InGa4N4Sb (R3m)

InGa4N4Sb was built from InGa4As4Sb (R3m; itself made from GaAs by substitution) by replacing As by N.

Method
VASP relaxed the cell in PBEsol, with PBE PAW potentials (N, Ga_d, In_d, Sb), a 520 eV cutoff, Gaussian smearing of 0.1 eV. A copy was also relaxed with the machine-learned potential MACE-MPA-0.

Computing times, on virtual CPUs of a shared server
Method | k-points | One run
PBEsol (VASP) | 10×10×10 | 3.3 min on 6 CPUs
LAK (VASP) | 10×10×10 | 14 min on 8 CPUs
MACE-MPA-0 | n/a | under 1 s on 1 CPU
One run is the wall time to compute the 10-atom cell from scratch, at fixed geometry with those k-points, plus any analysis of its bands, orbitals and charges, which differs between methods.

An atom moved by 1.2 Å as the cell relaxed, so its bonds may not be those that it was built with. The cell's proportions changed by 25% as it relaxed. A machine-learned potential finds that this structure, once disturbed, distorts and gains at least 7 meV per atom. The density of states is a broadened average over interpolated bands, and can be 20% or more from the value at the Fermi level itself.

Structure
The crystal is trigonal (R3m). Its primitive cell in POSCAR format:
InGa4N4Sb
1.0
1.6194 2.8049 0
-1.6194 2.8049 0
0 -1.87 16.5343
Ga N In Sb
4 4 1 1
Direct
0.0227 0.0227 0.068
0.5746 0.5746 0.7237
0.7939 0.7939 0.3816
0.4085 0.4085 0.2255
0.5352 0.5352 0.6056
0.1398 0.1398 0.4194
0.7546 0.7546 0.2638
0.3693 0.3693 0.108
0.1835 0.1835 0.5504
0.968 0.968 0.9041

Properties
Method | Formation energy (eV/atom) | Volume per atom (Å³) | Bulk modulus (GPa) | Density of states at E_F (states/eV per atom)
PBEsol | −0.226 | 15.02 | n/a | 0.11
MACE-MPA-0 | −0.172 | 16.08 | 52 | n/a

It has no band gap in PBEsol. Local-orbital LDA in the program CP2K disagrees on the formation energy, giving −0.362 eV/atom. The tight-binding model GFN1-xTB has no result, as it failed a test of convergence.

Stability
At 0 K, MACE-MPA-0 finds it unstable, with imaginary vibration in a supercell of 40 atoms (down to 70i cm⁻¹).